Relaxed structures: KIO3

The amount of Si in KIO3 was varied, by putting it in place of one I atom (site 4 of 4) in cells of 40 and 20 atoms. In each cell the atoms and the lattice relaxed.

KIO3 (P1), relaxed in revTPSS (VASP):
20
Lattice="7.7283 0.0057 0.0139 -2.5259 7.3149 0.0204 -2.5622 -3.612 6.3575" pbc="T T T"
K 6.383 3.589 0.026
I 2.521 3.541 0.082
O 3.515 5.087 0.137
K 1.328 7.132 0.053
O 3.644 2.431 1.011
O -1.264 6.354 0.95
O -0.932 0.723 1.353
O 1.288 3.946 1.378
O -1.855 3.484 2.93
O 3.834 -0.564 2.986
K 3.892 5.574 3.096
I 2.502 -1.802 3.217
I 5.002 1.896 3.213
K 1.006 1.864 3.277
O 1.29 -0.795 4.153
O 3.566 2.468 4.196
O -1.674 1.22 4.549
O 0.699 4.539 4.613
O -1.54 -2.171 5.832
I 2.661 3.694 6.357

Si substituting for I (site 4 of 4) in KIO3 (P1), 12.5% Si, spin-polarized, relaxed in PBE (Quantum ESPRESSO):
40
Lattice="5.2476 -3.4739 6.5544 -4.9928 3.7986 6.5512 -5.2789 -7.3995 -0.2368" pbc="T T T"
I -5.302 -7.365 -0.149
O -3.591 -3.077 1.265
O -1.212 0.318 1.476
O -1.676 -7.782 3.17
K -3.976 -5.446 3.29
K -1.635 -1.879 3.442
I 2.424 -1.809 3.354
O -1.42 -4.604 4.037
O -6.812 -6.008 4.349
O 0.98 -1.121 4.283
O 0.962 -6.072 4.44
O -4.579 -2.915 4.412
O 3.205 -2.905 4.624
O 0.588 -9.134 6.094
O -3.994 -6.087 6.08
K -1.302 -6.836 6.219
O -6.373 1.324 6.167
O -1.975 -1.851 6.256
K -3.722 0.264 6.38
K -6.089 -3.87 6.506
I -7.59 -0.045 6.454
K 1.463 -3.78 6.634
I 0.067 -0.043 6.574
Si -2.274 -3.17 7.081
O -8.876 -4.368 7.271
O -1.128 -4.236 7.323
O -6.558 -1.259 7.387
O 1.019 -1.241 7.614
O -3.639 -3.295 7.875
O -1.013 0.753 7.858
O -1.677 -7.373 8.962
O -4.054 -0.12 9.111
I -2.633 -8.85 9.529
I -5.067 -1.588 9.612
K -4.023 -5.288 9.709
I -0.103 -5.29 9.713
O 1.105 -3.881 9.735
K -1.19 -1.561 9.987
O -1.516 -4.535 10.641
O 1.308 -0.64 10.758

Si substituting for I (site 4 of 4) in KIO3 (P1), 25% Si, spin-polarized, relaxed in PBE (Quantum ESPRESSO) (doubtful):
20
Lattice="7.7095 0.1252 0.2479 -2.4073 7.3096 0.2269 -2.4198 -3.4219 6.4695" pbc="T T T"
K 1.827 7.121 0.557
Si 0.252 0.423 0.755
O -0.958 6.714 1.169
O 3.552 2.343 1.286
O 1.502 4.344 1.466
O 6.602 0.315 1.779
O -1.444 3.438 2.712
O 3.59 -0.273 3.319
I 5.244 2.101 3.449
I -0.002 5.613 3.551
K 1.439 2.074 3.728
K 6.106 -1.634 3.861
O 1.001 -1.012 4.315
O -1.438 1.228 4.548
O 3.931 2.889 4.468
O 0.836 4.522 4.771
O -1.952 -1.66 6.407
O 1.383 1.432 6.392
K -3.601 0.722 6.5
I 0.168 0.083 6.691

Si substituting for I (site 4 of 4) in KIO3 (P1), 25% Si, spin-polarized, relaxed in revTPSS (VASP):
20
Lattice="7.632 0.0911 0.1867 -2.4139 7.2295 0.1672 -2.428 -3.4344 6.3624" pbc="T T T"
K 1.726 7.024 0.397
Si 0.238 0.403 0.738
O -0.974 6.618 1.106
O 3.489 2.333 1.219
O 1.459 4.291 1.398
O 6.511 0.266 1.706
O -1.432 3.344 2.66
O 3.513 -0.274 3.233
I 5.168 1.991 3.308
I -0.042 5.516 3.386
K 1.392 2.004 3.567
K 6.017 -1.704 3.679
O 0.986 -1.061 4.23
O 3.893 2.785 4.339
O -1.444 1.164 4.461
O 0.825 4.469 4.597
O 1.29 1.372 6.233
O -1.964 -1.684 6.296
K -3.642 0.603 6.326
I 0.093 0.027 6.511
